Tetragonal W4Ti3 from first principles

W4Ti3 was built from W4Mo3 (I4mm; itself made from W by substitution) by replacing Mo by Ti.

How was it computed?
PBEsol: plane-wave DFT (VASP), gave the structure
MACE-MPA-0: machine-learned potential, relaxed for itself
r2SCAN: meta-GGA DFT (VASP), at the PBEsol geometry

Computing times, on virtual CPUs of a shared Intel Xeon server
Method | k-points | One run
PBEsol (VASP) | 15×15×15 | 7.1 min on 16 CPUs
r2SCAN (VASP) | 15×15×15 | 17 min on 8 CPUs
MACE-MPA-0 | n/a | under 1 s on 1 CPU
One run is the wall time to compute the 7-atom cell from scratch, at fixed geometry with those k-points, plus any analysis of its bands, orbitals and charges, which differs between methods.

A machine-learned potential finds that this structure, once disturbed, distorts and gains at least 218 meV per atom. The density of states is a broadened average over interpolated bands, and can be 20% or more from the value at the Fermi level itself. The spins were started parallel, and another order may lie lower.

Where are the atoms?
The crystal is tetragonal, I4mm (No. 107), with a = 2.647 Å, c = 32.094 Å. Its sites are Ti 2a (0, 0, 0.9994), 2a (0, 0, 0.5721), 2a (0, 0, 0.7145); W 2a (0, 0, 0.1434), 2a (0, 0, 0.2852), 2a (0, 0, 0.8569), 2a (0, 0, 0.4284).

What is known of its stability?
At 0 K, MACE-MPA-0 finds it unstable against strain. In PBEsol it is unstable against its elements.

What does the calculation predict?
Method | Formation energy (eV/atom) | Spin moment per atom (μB) | Volume per atom (Å³) | Density of states at E_F (states/eV per atom)
PBEsol | 0.219 | 0.02 | 16.06 | 1.12
MACE-MPA-0 | 0.219 | n/a | 16.33 | n/a
r2SCAN | n/a | 0.34 | n/a | 0.81

It has no band gap in PBEsol, and the states at the Fermi level are mainly Ti d and W d. The force field EAM has no result, as it relaxes the parent to another structure.